Relaxed structures from a DFT study of Ag on Ti's site in TiO2 (I41/amd)

They can include metastable forms and reference structures, such as a clean host or a free molecule. Learned potentials proposed many of the starting structures, and made any amorphous part.

A periodic cell (AgO48Ti23, charge +1), relaxed in HSE06:
72
Lattice="0 0 9.58 -7.5551 7.5551 0 -9.4438 -1.8888 4.79" pbc="T T T"
Ti -3.848 2.836 1.138
Ti -7.555 6.551 1.259
O -5.677 2.833 1.596
O -9.458 6.605 1.636
O -7.549 2.833 3.171
O -3.774 2.836 3.15
O -11.336 6.602 3.179
O -7.559 6.603 3.182
Ti -5.673 -0.96 3.589
Ti -9.451 2.892 3.586
Ti -5.682 2.857 3.59
Ti -9.47 6.625 3.596
O -9.442 0.944 4.019
O -5.658 0.947 4.001
O -1.895 0.939 4.013
O -13.214 4.72 4.005
O -9.434 4.718 4.038
O -5.666 4.726 4.008
O -5.648 2.845 5.549
O -9.437 -0.991 5.572
O -5.667 -0.947 5.556
O -13.233 2.839 5.557
O -9.464 2.877 5.571
O -9.436 6.621 5.59
Ti -5.603 0.942 5.928
Ag -9.445 0.945 5.988
Ti -1.869 0.963 5.99
Ti -13.221 4.722 5.988
Ti -5.665 4.724 5.988
Ti -9.443 4.79 6.046
O -11.376 0.929 6.404
O -3.771 0.948 6.39
O -7.51 0.97 6.405
O -15.106 4.711 6.421
O -11.339 4.748 6.42
O -7.545 4.736 6.425
O -5.665 0.93 7.946
O -9.442 0.944 7.956
O -1.89 0.932 7.96
O -13.219 4.713 7.972
O -9.437 4.711 7.973
O -5.658 4.716 7.969
Ti -11.397 0.947 8.389
Ti -7.491 0.933 8.388
Ti -3.765 0.921 8.379
Ti -15.095 4.724 8.386
Ti -11.346 4.716 8.388
Ti -7.531 4.705 8.389
O -7.538 -0.948 8.797
O -11.336 2.831 8.8
O -7.533 2.835 8.806
O -3.77 2.828 8.79
O -11.321 6.602 8.796
O -7.55 6.611 8.819
O -11.334 0.947 10.348
O -7.574 0.942 10.346
O -3.802 0.936 10.34
O -15.117 4.727 10.365
O -11.34 4.721 10.364
O -7.569 4.715 10.376
Ti -7.541 -0.958 10.777
Ti -11.346 2.847 10.774
Ti -7.575 2.814 10.774
Ti -11.335 6.611 10.774
O -9.442 -0.927 11.21
O -5.671 -0.937 11.191
O -13.22 2.841 11.191
O -9.449 2.832 11.208
O -7.552 -0.963 12.754
O -11.33 2.84 12.752
Ti -9.435 -1.011 13.168
Ti -13.214 2.848 13.166

A periodic cell (AgO48Ti23, net moment 1 μB), relaxed in HSE06:
72
Lattice="0 0 9.58 -7.5551 7.5551 0 -9.4438 -1.8888 4.79" pbc="T T T"
Ti -3.831 2.831 1.168
Ti -7.554 6.553 1.221
O -5.685 2.83 1.613
O -9.459 6.591 1.617
O -7.565 2.83 3.174
O -3.812 2.84 3.189
O -11.341 6.621 3.173
O -7.555 6.622 3.166
Ti -5.674 -0.957 3.591
Ti -5.696 2.845 3.602
Ti -9.451 2.892 3.611
Ti -9.459 6.629 3.578
O -9.441 0.937 4.048
O -5.672 0.939 4.013
O -1.904 0.955 4.007
O -13.214 4.714 4.005
O -5.684 4.722 4.01
O -9.441 4.758 3.973
O -9.428 -1.087 5.531
O -9.476 2.967 5.529
O -5.67 -0.954 5.561
O -13.227 2.835 5.561
O -5.646 2.839 5.562
O -9.43 6.635 5.559
Ag -9.445 0.942 6.025
Ti -5.615 0.936 5.958
Ti -1.864 0.96 5.985
Ti -13.221 4.716 5.988
Ti -5.662 4.721 5.988
Ti -9.442 4.774 6.013
O -11.422 0.923 6.439
O -3.762 0.943 6.404
O -7.466 0.964 6.439
O -15.101 4.677 6.414
O -7.544 4.737 6.407
O -11.344 4.769 6.416
O -9.441 0.939 7.983
O -5.628 0.918 7.98
O -1.876 0.922 7.964
O -13.22 4.708 7.97
O -9.441 4.689 7.956
O -5.653 4.689 7.962
Ti -11.409 0.944 8.376
Ti -7.477 0.928 8.376
Ti -3.748 0.922 8.391
Ti -15.105 4.719 8.379
Ti -11.338 4.712 8.381
Ti -7.539 4.689 8.371
O -7.532 -0.958 8.796
O -11.342 2.833 8.798
O -7.527 2.809 8.798
O -3.76 2.825 8.803
O -11.305 6.597 8.8
O -7.544 6.561 8.761
O -7.576 4.688 10.348
O -11.344 0.949 10.357
O -7.559 0.929 10.355
O -3.805 0.931 10.353
O -15.117 4.719 10.361
O -11.341 4.717 10.361
Ti -7.552 -0.957 10.776
Ti -11.334 2.835 10.774
Ti -7.58 2.808 10.771
Ti -11.337 6.602 10.776
O -5.673 -0.953 11.194
O -9.439 -0.927 11.196
O -13.219 2.845 11.194
O -9.451 2.82 11.193
O -7.551 -0.97 12.752
O -11.332 2.835 12.75
Ti -9.433 -1.017 13.189
Ti -13.212 2.835 13.168

A periodic cell (AgO48Ti23, charge -1, net moment 2 μB), relaxed in HSE06:
72
Lattice="0 0 9.58 -7.5551 7.5551 0 -9.4438 -1.8888 4.79" pbc="T T T"
Ti -3.808 2.834 1.204
Ti -7.555 6.583 1.19
O -5.684 2.836 1.626
O -9.453 6.598 1.611
O -3.829 2.84 3.222
O -7.565 2.859 3.168
O -11.341 6.628 3.172
O -7.551 6.643 3.16
Ti -5.67 -0.946 3.593
Ti -9.444 2.847 3.585
Ti -5.675 2.839 3.606
Ti -9.449 6.62 3.581
O -9.442 0.943 3.836
O -5.693 0.94 4.023
O -1.92 0.954 4.018
O -13.216 4.72 4.009
O -5.689 4.731 4.013
O -9.441 4.773 3.962
O -9.433 -1.068 5.497
O -9.464 2.957 5.497
O -5.656 -0.951 5.566
O -13.242 2.841 5.566
O -5.648 2.842 5.574
O -9.443 6.628 5.56
Ag -9.445 0.945 5.988
Ti -5.639 0.943 5.995
Ti -1.879 0.956 5.989
Ti -13.221 4.722 5.988
Ti -5.664 4.724 5.987
Ti -9.444 4.752 5.979
O -3.762 0.947 6.417
O -15.103 4.7 6.411
O -7.549 4.742 6.401
O -11.342 4.755 6.411
O -11.457 0.94 6.48
O -7.432 0.956 6.479
O -9.445 4.679 7.949
O -5.612 0.929 8.012
O -1.876 0.91 7.957
O -13.22 4.716 7.967
O -5.655 4.692 7.962
O -9.442 0.942 8.142
Ti -11.35 0.942 8.391
Ti -7.539 0.942 8.391
Ti -3.768 0.936 8.396
Ti -15.109 4.725 8.382
Ti -11.333 4.715 8.382
Ti -7.548 4.71 8.371
O -7.517 -0.955 8.807
O -11.361 2.841 8.808
O -7.516 2.82 8.808
O -3.74 2.834 8.814
O -11.299 6.598 8.802
O -7.548 6.557 8.752
O -7.562 4.706 10.349
O -7.542 0.937 10.389
O -3.804 0.937 10.364
O -11.355 0.953 10.389
O -15.106 4.719 10.359
O -11.348 4.727 10.36
Ti -7.552 -0.947 10.776
Ti -11.336 2.837 10.777
Ti -7.566 2.823 10.775
Ti -11.336 6.609 10.776
O -9.437 -0.955 11.167
O -5.664 -0.95 11.196
O -13.227 2.849 11.196
O -9.453 2.852 11.166
O -7.544 -0.983 12.745
O -11.341 2.862 12.744
Ti -9.441 -0.963 13.165
Ti -13.215 2.834 13.172

A periodic cell (AgO48Ti23, charge -2, net moment 1 μB), relaxed in HSE06:
72
Lattice="0 0 9.58 -7.5551 7.5551 0 -9.4438 -1.8888 4.79" pbc="T T T"
Ti -3.783 2.838 1.233
Ti -7.553 6.609 1.156
O -5.671 2.849 1.629
O -9.446 6.606 1.6
O -3.843 2.833 3.238
O -7.567 2.872 3.157
O -11.341 6.636 3.171
O -7.546 6.669 3.156
Ti -9.437 2.779 3.54
Ti -5.667 -0.941 3.591
Ti -5.658 2.828 3.606
Ti -9.436 6.6 3.578
O -9.434 4.79 3.94
O -5.717 0.935 4.026
O -1.932 0.958 4.027
O -13.218 4.721 4.013
O -5.693 4.73 4.013
O -9.428 -1.067 5.44
O -9.464 2.955 5.44
O -5.664 -0.951 5.571
O -13.233 2.841 5.572
O -5.657 2.835 5.581
O -9.458 6.619 5.553
Ti -9.447 4.723 5.946
Ag -9.444 0.944 6.034
Ti -5.66 0.94 6.022
Ti -1.894 0.937 5.989
Ti -13.222 4.722 5.988
Ti -5.668 4.722 5.987
O -3.773 0.932 6.419
O -15.102 4.707 6.403
O -11.341 4.745 6.403
O -7.554 4.734 6.389
O -11.448 0.944 6.531
O -7.44 0.946 6.531
O -1.877 0.899 7.946
O -9.453 4.653 7.945
O -5.6 0.94 8.027
O -13.221 4.719 7.961
O -5.658 4.686 7.96
Ti -11.288 0.935 8.443
O -9.443 0.946 8.412
Ti -3.786 0.947 8.397
Ti -7.596 0.95 8.443
Ti -15.116 4.724 8.38
Ti -11.326 4.718 8.38
Ti -7.562 4.73 8.366
O -7.559 6.541 8.73
O -7.501 -0.96 8.816
O -11.382 2.849 8.816
O -7.506 2.819 8.819
O -3.716 2.842 8.818
O -11.297 6.602 8.804
O -7.545 4.713 10.343
O -7.494 0.934 10.436
O -3.795 0.942 10.372
O -11.397 0.954 10.435
O -15.096 4.708 10.355
O -11.353 4.736 10.356
Ti -7.552 -0.948 10.778
Ti -11.337 2.839 10.778
Ti -7.551 2.842 10.777
Ti -11.331 6.611 10.778
O -9.435 -0.993 11.118
O -9.452 2.884 11.118
O -5.652 -0.962 11.198
O -13.236 2.857 11.198
O -7.54 -0.998 12.736
O -11.348 2.881 12.735
Ti -9.449 -0.895 13.119
O -9.445 0.943 13.168
Ti -13.22 2.828 13.171

A periodic cell (AgO48Ti23, charge -3), relaxed in HSE06:
72
Lattice="0 0 9.58 -7.5551 7.5551 0 -9.4438 -1.8888 4.79" pbc="T T T"
Ti -7.549 6.588 1.135
Ti -3.8 2.841 1.258
O -5.698 2.84 1.65
O -9.445 6.602 1.586
O -7.589 2.879 3.164
O -11.344 6.66 3.167
O -7.54 6.684 3.153
O -3.886 2.844 3.288
Ti -5.663 -0.935 3.594
Ti -9.446 2.772 3.553
Ti -5.678 2.818 3.623
Ti -9.427 6.619 3.562
O -9.447 4.832 3.898
O -5.732 0.93 4.032
O -1.937 0.981 4.023
O -13.219 4.721 4.012
O -5.716 4.734 4.019
O -9.417 -1.143 5.404
O -9.473 3.036 5.401
O -9.456 6.644 5.535
O -5.64 -0.957 5.571
O -13.248 2.846 5.573
O -5.666 2.835 5.598
Ti -9.451 4.747 5.925
Ti -5.643 0.938 6.05
Ag -9.442 0.95 5.985
Ti -1.884 0.952 5.989
Ti -13.221 4.722 5.988
Ti -5.667 4.723 5.987
O -3.745 0.939 6.439
O -15.097 4.698 6.403
O -7.553 4.738 6.378
O -11.345 4.754 6.404
O -7.354 0.908 6.574
O -11.532 0.959 6.572
O -9.457 4.644 7.942
O -1.853 0.894 7.952
O -13.221 4.718 7.962
O -5.655 4.663 7.957
O -5.556 0.943 8.075
Ti -11.286 0.944 8.42
O -9.444 0.945 8.433
Ti -7.612 0.939 8.422
Ti -3.768 0.954 8.414
Ti -15.119 4.721 8.381
Ti -11.321 4.721 8.38
Ti -7.569 4.708 8.35
O -7.548 6.502 8.69
O -7.496 -0.966 8.818
O -7.507 2.799 8.813
O -3.7 2.848 8.826
O -11.384 2.854 8.816
O -11.277 6.599 8.809
O -7.545 4.69 10.326
O -7.498 0.927 10.446
O -3.793 0.941 10.387
O -11.392 0.962 10.446
O -15.087 4.707 10.357
O -11.362 4.737 10.356
Ti -7.554 -0.944 10.78
Ti -11.335 2.837 10.777
Ti -7.56 2.829 10.777
Ti -11.332 6.612 10.779
O -9.425 -1.005 11.109
O -9.461 2.895 11.109
O -5.651 -0.965 11.198
O -13.237 2.857 11.197
O -7.534 -1 12.74
O -11.354 2.886 12.737
Ti -9.441 -0.902 13.135
O -9.446 0.942 13.12
Ti -13.223 2.821 13.174

A periodic cell (AgO48Ti23, charge +3), relaxed in HSE06:
72
Lattice="0 0 9.58 -7.5551 7.5551 0 -9.4438 -1.8888 4.79" pbc="T T T"
Ti -3.897 2.861 1.144
Ti -7.523 6.381 1.276
O -5.714 2.845 1.623
O -9.393 6.765 1.599
O -11.302 6.62 3.143
O -7.598 2.774 3.179
O -3.823 2.838 3.202
O -7.541 6.561 3.202
Ti -5.627 -0.968 3.575
Ti -5.742 2.818 3.609
Ti -9.502 2.97 3.579
Ti -9.431 6.687 3.575
O -9.584 0.902 4.041
O -5.62 0.93 3.982
O -1.832 0.987 4.005
O -13.221 4.728 3.998
O -5.68 4.692 4.042
O -9.45 4.764 3.982
O -13.239 2.84 5.549
O -9.454 2.963 5.521
O -5.606 -0.963 5.555
O -5.816 2.782 5.586
O -9.453 6.657 5.56
O -8.693 -0.742 5.915
Ti -5.438 0.911 5.909
Ti -1.829 1.002 5.954
Ag -9.561 1.059 5.989
Ti -13.205 4.705 5.988
Ti -5.688 4.665 6.001
Ti -9.471 4.84 6.038
O -7.76 0.19 6.068
O -3.735 0.989 6.359
O -15.093 4.662 6.418
O -11.338 4.738 6.425
O -7.569 4.766 6.446
O -11.465 0.956 6.454
O -5.832 0.948 7.778
O -9.405 1.087 7.936
O -1.917 0.943 7.957
O -13.228 4.722 7.973
O -9.447 4.798 7.983
O -5.696 4.769 7.987
Ti -3.734 0.949 8.404
Ti -11.47 1.005 8.395
Ti -15.089 4.679 8.4
Ti -11.356 4.744 8.395
Ti -7.559 4.678 8.361
Ti -7.56 0.904 8.502
O -7.574 -0.974 8.815
O -3.855 2.836 8.781
O -11.37 2.863 8.809
O -7.553 2.86 8.808
O -11.38 6.639 8.778
O -7.56 6.773 8.985
O -7.557 0.924 10.345
O -3.822 0.958 10.319
O -11.327 0.968 10.363
O -15.099 4.694 10.384
O -7.605 4.679 10.408
O -11.295 4.755 10.37
Ti -7.449 -1.052 10.777
Ti -7.612 2.771 10.809
Ti -11.367 2.869 10.777
Ti -11.276 6.632 10.765
O -5.64 -0.953 11.171
O -9.425 -0.946 11.21
O -13.255 2.795 11.187
O -9.469 2.826 11.191
O -7.527 -0.93 12.74
O -11.362 2.867 12.745
Ti -9.405 -0.941 13.053
Ti -13.243 2.857 13.16

A periodic cell (AgO48Ti23, charge +3, net moment 2 μB), relaxed in DD-RSH-CAM:
72
Lattice="0 0 9.58 -7.5551 7.5551 0 -9.4438 -1.8888 4.79" pbc="T T T"
Ti -3.96 2.881 1.109
Ti -7.526 6.413 1.252
O -5.72 2.872 1.634
O -9.409 6.741 1.606
O -11.311 6.672 3.132
O -7.586 2.849 3.169
O -3.768 2.848 3.174
O -7.534 6.603 3.176
Ti -5.631 -0.949 3.584
Ti -5.712 2.833 3.607
Ti -9.489 2.987 3.56
Ti -9.428 6.689 3.561
O -9.463 0.915 3.973
O -5.675 0.949 3.991
O -1.802 0.994 4.044
O -13.224 4.729 4.009
O -5.657 4.707 4.042
O -9.451 4.801 3.974
O -5.577 -0.943 5.522
O -13.169 2.832 5.535
O -9.523 2.977 5.472
O -5.748 2.802 5.56
O -9.456 6.661 5.557
Ti -5.417 0.935 5.92
Ti -1.835 0.982 5.939
Ag -9.455 1.125 5.897
Ti -13.207 4.707 5.982
Ti -5.685 4.695 6.001
Ti -9.47 4.842 6.019
O -8.93 -0.762 6.061
O -3.72 0.995 6.379
O -15.093 4.535 6.419
O -7.572 4.736 6.436
O -11.337 4.751 6.424
O -7.752 -0.543 6.47
O -11.602 0.71 6.557
O -5.915 0.959 7.708
O -9.387 1.118 7.912
O -1.901 0.978 7.964
O -13.225 4.759 7.952
O -9.442 4.808 7.955
O -5.695 4.775 7.969
Ti -3.704 0.954 8.396
Ti -15.088 4.676 8.384
Ti -7.563 4.691 8.358
Ti -11.351 4.774 8.374
Ti -7.612 0.942 8.542
Ti -11.346 1.036 8.458
O -3.861 2.844 8.77
O -11.347 2.882 8.81
O -7.548 2.873 8.822
O -11.35 6.649 8.763
O -7.562 -0.963 8.876
O -7.549 6.798 8.973
O -3.9 0.95 10.273
O -11.319 4.774 10.348
O -11.324 0.989 10.361
O -7.576 0.956 10.368
O -15.102 4.69 10.373
O -7.624 4.699 10.365
Ti -7.441 -1.047 10.77
Ti -7.627 2.819 10.813
Ti -11.37 2.907 10.779
Ti -11.299 6.651 10.762
O -9.428 -0.953 11.191
O -5.643 -0.962 11.179
O -13.244 2.822 11.195
O -9.467 2.874 11.184
O -7.526 -0.947 12.736
O -11.351 2.872 12.728
Ti -9.399 -0.922 13.001
Ti -13.235 2.874 13.147

A periodic cell (AgO48Ti23, charge +2, net moment 1 μB), relaxed in DD-RSH-CAM:
72
Lattice="0 0 9.58 -7.5551 7.5551 0 -9.4438 -1.8888 4.79" pbc="T T T"
Ti -4.058 2.859 1.004
Ti -7.556 6.582 1.232
O -9.452 6.639 1.632
O -5.758 2.852 1.685
O -3.478 2.697 3.033
O -7.648 2.853 3.241
O -7.558 6.578 3.159
O -11.324 6.66 3.158
Ti -5.654 -0.941 3.573
Ti -9.582 2.919 3.623
Ti -5.927 2.885 3.617
Ti -9.449 6.623 3.588
O -9.504 0.945 3.921
O -5.627 0.991 3.976
O -13.225 4.748 3.988
O -5.678 4.729 3.981
O -9.488 4.758 4.022
O -1.761 0.934 4.081
O -9.455 -0.986 5.522
O -5.588 -0.931 5.516
O -13.377 2.867 5.499
O -9.537 2.874 5.529
O -5.632 2.864 5.517
O -9.467 6.602 5.592
Ag -9.469 0.942 5.836
Ti -5.454 0.959 5.869
Ti -1.804 0.891 6.031
Ti -5.688 4.729 5.976
Ti -13.238 4.752 5.978
Ti -9.468 4.753 6.025
O -3.714 0.974 6.411
O -11.365 4.709 6.431
O -7.58 4.703 6.409
O -15.112 4.785 6.419
O -7.221 0.971 6.573
O -11.913 1.141 6.814
O -9.398 0.946 7.874
O -5.697 4.719 7.929
O -5.671 0.929 7.962
O -1.878 0.896 7.985
O -13.233 4.716 7.956
O -9.461 4.723 7.957
Ti -3.732 0.894 8.384
Ti -15.109 4.734 8.374
Ti -11.363 4.717 8.38
Ti -7.58 4.723 8.369
Ti -7.527 0.919 8.479
Ti -11.103 0.925 8.596
O -7.564 -0.947 8.841
O -3.839 2.843 8.753
O -11.324 6.604 8.799
O -7.544 6.579 8.8
O -11.305 2.844 8.878
O -7.591 2.839 8.859
O -3.826 0.965 10.306
O -15.113 4.711 10.349
O -11.249 0.948 10.434
O -7.586 0.946 10.393
O -7.576 4.732 10.368
O -11.366 4.754 10.371
Ti -7.53 -0.978 10.797
Ti -11.391 2.904 10.786
Ti -7.687 2.86 10.751
Ti -11.326 6.625 10.782
O -9.42 -0.992 11.225
O -5.664 -0.93 11.197
O -13.246 2.858 11.181
O -9.486 2.893 11.223
O -7.541 -0.939 12.764
O -11.392 2.868 12.768
Ti -13.287 2.903 13.148
Ti -9.411 -1.021 13.19

A periodic cell (AgO48Ti23, charge +1), relaxed in DD-RSH-CAM:
72
Lattice="0 0 9.58 -7.5551 7.5551 0 -9.4438 -1.8888 4.79" pbc="T T T"
Ti -3.848 2.835 1.134
Ti -7.553 6.55 1.26
O -5.675 2.836 1.609
O -9.455 6.599 1.641
O -3.775 2.838 3.139
O -7.551 2.837 3.164
O -11.339 6.602 3.17
O -7.561 6.594 3.175
Ti -5.675 -0.958 3.591
Ti -9.452 2.891 3.591
Ti -5.684 2.856 3.596
Ti -9.471 6.626 3.589
O -9.442 0.944 4.026
O -5.65 0.948 4.007
O -1.897 0.94 4.023
O -13.216 4.721 4.015
O -9.441 4.718 4.048
O -5.663 4.728 4.017
O -5.661 -0.949 5.548
O -13.237 2.838 5.548
O -5.647 2.844 5.543
O -9.439 -0.988 5.569
O -9.459 2.873 5.571
O -9.442 6.62 5.576
Ti -5.601 0.942 5.926
Ag -9.445 0.946 5.99
Ti -1.868 0.964 5.991
Ti -13.219 4.721 5.988
Ti -5.664 4.724 5.988
Ti -9.444 4.79 6.049
O -11.374 0.933 6.406
O -3.77 0.947 6.401
O -7.511 0.963 6.406
O -15.104 4.709 6.428
O -11.338 4.746 6.428
O -7.545 4.741 6.43
O -5.666 0.929 7.935
O -9.443 0.943 7.952
O -1.89 0.931 7.953
O -13.22 4.716 7.962
O -9.438 4.725 7.968
O -5.659 4.72 7.958
Ti -11.395 0.948 8.383
Ti -7.493 0.935 8.383
Ti -3.764 0.923 8.383
Ti -15.097 4.727 8.383
Ti -11.345 4.715 8.385
Ti -7.533 4.705 8.382
O -7.54 -0.944 8.808
O -11.338 2.83 8.811
O -7.536 2.835 8.814
O -3.783 2.829 8.796
O -11.327 6.604 8.809
O -7.546 6.612 8.829
O -11.337 0.945 10.337
O -7.562 0.942 10.335
O -3.804 0.934 10.333
O -15.111 4.725 10.352
O -11.341 4.719 10.352
O -7.562 4.715 10.364
Ti -7.541 -0.958 10.777
Ti -11.344 2.844 10.776
Ti -7.575 2.814 10.776
Ti -11.334 6.608 10.776
O -9.441 -0.938 11.219
O -5.669 -0.943 11.203
O -13.219 2.842 11.203
O -9.446 2.837 11.219
O -7.555 -0.961 12.744
O -11.33 2.84 12.745
Ti -9.436 -1.008 13.171
Ti -13.214 2.847 13.169

A periodic cell (AgO48Ti23, net moment 1 μB), relaxed in DD-RSH-CAM:
72
Lattice="0 0 9.58 -7.5551 7.5551 0 -9.4438 -1.8888 4.79" pbc="T T T"
Ti -3.832 2.83 1.168
Ti -7.553 6.553 1.217
O -5.685 2.827 1.624
O -9.458 6.589 1.622
O -7.569 2.837 3.166
O -3.82 2.839 3.184
O -11.343 6.622 3.163
O -7.555 6.616 3.155
Ti -5.673 -0.955 3.591
Ti -5.701 2.844 3.604
Ti -9.453 2.897 3.61
Ti -9.458 6.63 3.573
O -9.44 0.938 4.035
O -5.672 0.94 4.022
O -1.905 0.96 4.015
O -13.217 4.715 4.015
O -5.681 4.723 4.019
O -9.445 4.765 3.978
O -9.433 -1.093 5.515
O -9.466 2.97 5.514
O -9.437 6.634 5.548
O -5.661 -0.955 5.553
O -13.234 2.833 5.553
O -5.651 2.838 5.555
Ag -9.444 0.941 6.035
Ti -5.614 0.936 5.958
Ti -1.863 0.958 5.986
Ti -13.22 4.715 5.988
Ti -5.66 4.723 5.988
Ti -9.443 4.773 6.009
O -3.759 0.947 6.415
O -15.099 4.684 6.421
O -7.542 4.738 6.411
O -11.344 4.759 6.422
O -11.428 0.932 6.457
O -7.459 0.953 6.457
O -9.443 4.697 7.946
O -9.442 0.938 8.001
O -5.622 0.919 7.976
O -1.874 0.921 7.956
O -13.221 4.711 7.96
O -5.655 4.69 7.951
Ti -11.424 0.946 8.38
Ti -7.463 0.928 8.38
Ti -3.744 0.924 8.393
Ti -15.107 4.72 8.376
Ti -11.338 4.712 8.377
Ti -7.542 4.69 8.364
O -7.532 -0.955 8.805
O -11.346 2.831 8.807
O -7.53 2.806 8.805
O -3.763 2.826 8.812
O -11.309 6.598 8.81
O -7.543 6.555 8.765
O -3.8 0.93 10.345
O -15.109 4.719 10.348
O -11.343 4.715 10.348
O -7.568 4.688 10.336
O -11.343 0.948 10.353
O -7.553 0.93 10.352
Ti -7.553 -0.957 10.777
Ti -11.332 2.835 10.776
Ti -7.58 2.809 10.773
Ti -11.336 6.599 10.777
O -5.671 -0.953 11.204
O -9.438 -0.942 11.201
O -13.217 2.841 11.204
O -9.45 2.829 11.199
O -7.552 -0.971 12.744
O -11.333 2.839 12.743
Ti -9.433 -1.021 13.189
Ti -13.214 2.834 13.17

A periodic cell (AgO48Ti23, charge -1, net moment 2 μB), relaxed in DD-RSH-CAM:
72
Lattice="0 0 9.58 -7.5551 7.5551 0 -9.4438 -1.8888 4.79" pbc="T T T"
Ti -3.812 2.834 1.204
Ti -7.554 6.578 1.191
O -5.686 2.833 1.636
O -9.452 6.599 1.619
O -3.833 2.839 3.212
O -7.569 2.855 3.161
O -11.341 6.628 3.163
O -7.552 6.637 3.152
Ti -5.669 -0.944 3.594
Ti -9.445 2.846 3.581
Ti -5.676 2.837 3.607
Ti -9.448 6.62 3.579
O -9.442 0.943 3.837
O -5.69 0.94 4.032
O -1.914 0.958 4.026
O -13.218 4.721 4.019
O -5.687 4.73 4.023
O -9.443 4.777 3.973
O -9.436 -1.074 5.482
O -9.459 2.962 5.482
O -9.443 6.631 5.55
O -5.654 -0.952 5.558
O -13.241 2.841 5.558
O -5.652 2.842 5.565
Ag -9.445 0.945 5.988
Ti -5.633 0.942 5.995
Ti -1.877 0.957 5.989
Ti -13.221 4.721 5.988
Ti -5.662 4.725 5.988
Ti -9.444 4.756 5.981
O -3.758 0.949 6.426
O -15.101 4.703 6.418
O -11.342 4.749 6.418
O -7.547 4.739 6.409
O -11.462 0.943 6.493
O -7.426 0.951 6.493
O -1.874 0.916 7.95
O -9.446 4.687 7.942
O -5.609 0.93 8.002
O -13.221 4.718 7.957
O -5.658 4.695 7.952
O -9.442 0.943 8.139
Ti -11.349 0.944 8.393
Ti -7.54 0.942 8.394
Ti -3.769 0.939 8.397
Ti -15.111 4.725 8.38
Ti -11.332 4.718 8.38
Ti -7.551 4.712 8.368
O -7.523 -0.955 8.816
O -11.357 2.842 8.816
O -7.524 2.818 8.817
O -3.746 2.836 8.823
O -11.303 6.601 8.814
O -7.548 6.554 8.762
O -15.104 4.719 10.349
O -11.347 4.725 10.349
O -7.561 4.702 10.338
O -7.541 0.935 10.381
O -3.799 0.935 10.356
O -11.353 0.953 10.381
Ti -7.552 -0.947 10.777
Ti -11.335 2.836 10.777
Ti -7.567 2.821 10.777
Ti -11.335 6.606 10.778
O -9.435 -0.958 11.174
O -5.663 -0.951 11.206
O -13.225 2.847 11.206
O -9.453 2.852 11.174
O -7.545 -0.977 12.738
O -11.342 2.858 12.737
Ti -9.441 -0.961 13.16
Ti -13.218 2.833 13.174

A periodic cell (AgO48Ti23, charge -2, net moment 1 μB), relaxed in DD-RSH-CAM:
72
Lattice="0 0 9.58 -7.5551 7.5551 0 -9.4438 -1.8888 4.79" pbc="T T T"
Ti -3.787 2.838 1.237
Ti -7.553 6.603 1.151
O -5.674 2.844 1.638
O -9.446 6.607 1.607
O -7.568 2.864 3.148
O -7.545 6.661 3.144
O -3.849 2.834 3.23
O -11.34 6.636 3.161
Ti -9.438 2.778 3.541
Ti -5.666 -0.94 3.592
O -9.445 0.943 3.606
Ti -5.661 2.827 3.607
Ti -9.435 6.605 3.576
O -9.437 4.798 3.947
O -5.71 0.934 4.039
O -1.924 0.961 4.036
O -13.219 4.721 4.023
O -5.692 4.728 4.023
O -9.43 -1.079 5.428
O -9.461 2.967 5.428
O -9.454 6.624 5.542
O -5.662 -0.952 5.563
O -13.232 2.841 5.564
O -5.66 2.835 5.573
Ti -9.447 4.728 5.941
Ag -9.444 0.944 6.034
Ti -5.657 0.941 6.027
Ti -1.891 0.941 5.989
Ti -13.222 4.722 5.988
Ti -5.668 4.722 5.987
O -3.769 0.935 6.429
O -15.101 4.707 6.411
O -11.342 4.742 6.41
O -7.552 4.731 6.397
O -11.455 0.946 6.543
O -7.432 0.944 6.543
O -1.876 0.908 7.937
O -9.454 4.663 7.933
O -5.595 0.94 8.02
O -13.221 4.719 7.952
O -5.659 4.688 7.95
Ti -11.287 0.938 8.442
O -9.443 0.945 8.392
Ti -7.598 0.948 8.442
Ti -3.783 0.948 8.398
Ti -15.117 4.722 8.379
Ti -11.325 4.72 8.379
Ti -7.563 4.726 8.364
O -7.558 6.534 8.737
O -7.51 -0.963 8.825
O -7.516 2.817 8.828
O -3.725 2.842 8.83
O -11.374 2.851 8.826
O -11.3 6.604 8.814
O -15.097 4.707 10.345
O -11.351 4.736 10.346
O -7.548 4.708 10.332
O -7.5 0.932 10.423
O -3.79 0.942 10.363
O -11.39 0.956 10.422
Ti -7.553 -0.949 10.779
Ti -11.337 2.84 10.779
Ti -7.554 2.838 10.777
Ti -11.331 6.611 10.778
O -9.433 -0.99 11.132
O -9.454 2.881 11.132
O -5.652 -0.96 11.208
O -13.235 2.854 11.207
O -7.538 -0.99 12.728
O -11.35 2.874 12.727
Ti -9.447 -0.894 13.121
Ti -13.221 2.827 13.172
